Cs2CdPH (P21/m)

This crystal was modelled from Cs2CdAsH (P21/m) by replacing As by P.

How was it computed?
Structure relaxed by r2SCAN in the program VASP. Also run on that structure: the hybrid HSE06 (VASP). Relaxed separately: PBEsol (GPAW) and the machine-learned potential PET-OMat-S.

Computing times, on virtual CPUs of a shared Intel Xeon server
Method | k-points | One run
r2SCAN (VASP) | 4×6×3 | not given
PBEsol (GPAW) | 4×6×3 | 3 min on 2 CPUs
HSE12s (VASP) | 2×3×2 | not given
HSE06 (VASP) | 2×4×2 | not given
PET-OMat-S | n/a | under 1 s on 1 CPU
One run is the wall time to compute the 10-atom cell from scratch, at fixed geometry with those k-points, plus any analysis of its bands, orbitals and charges, which differs between methods. Semilocal runs correct the energies, forces and stresses of HSE06 (VASP) for a coarse k-mesh, and a single run's time leaves them out.

The formation energy's elemental references include orthorhombic P. Optical values are for the mean permittivity over polarisations, from direct transitions, broadened by 0.1 eV or more, and lack excitons, local fields and phonons. They have a k-mesh of their own (6×8×4), which can leave them a few per cent off. For HSE06 they come from the transitions of r2SCAN, all moved by the difference between the direct gaps, which can jump by a few tenths of an eV where that gap changes its k-point or its bands. The onset of absorption is not the band gap. In tests on known crystals, it was typically 23% too low in PBEsol and 8% too low in r2SCAN, but 9% too high with the hybrid HSE06. In tests on transparent crystals, the index at 589 nm was typically 11% too high in PBEsol and 6% too high in r2SCAN, and 3 or 4% off with the hybrid HSE06. The HSE06 k-mesh is coarse, which can put its gap about 0.05 eV off.

Where are the atoms?
The crystal is monoclinic (P21/m). Its primitive cell in extended XYZ format, in Å:
10
Lattice="7.7442 0 0.0223 0 4.3977 0 -3.5585 0 9.7664" pbc="T T T"
H 3.229 3.298 8.014
H 0.957 1.099 1.775
P 3.919 3.298 2.812
P 0.266 1.099 6.977
Cd 1.466 3.298 7.321
Cd 2.72 1.099 2.468
Cs -0.079 3.298 3.974
Cs 4.265 1.099 5.815
Cs -1.675 3.298 9.244
Cs 5.861 1.099 0.545

What is known of its stability?
At 0 K, PET-OMat-S finds no imaginary vibration in a supercell of 80 atoms.

What does the calculation predict?
Property | r2SCAN | HSE06 | PBEsol | PET-OMat-S
Band gap (eV) | 1.88 | 2.27 | 1.57 | n/a
Formation energy (eV/atom) | −0.365 | n/a | −0.278 | −0.269
Volume per atom (Å³) | 33.30 | n/a | 31.65 | 34.37
Onset of strong absorption (10 per μm), in eV | 2.12 | 2.53 | 1.81 | n/a
Reflectance at 589 nm (%) | 26.7 | 20.1 | 27.9 | n/a
Refractive index at 589 nm | 3.07 | 2.62 | 3.09 | n/a

In r2SCAN the gap is nearly direct; the valence edge is mainly P p.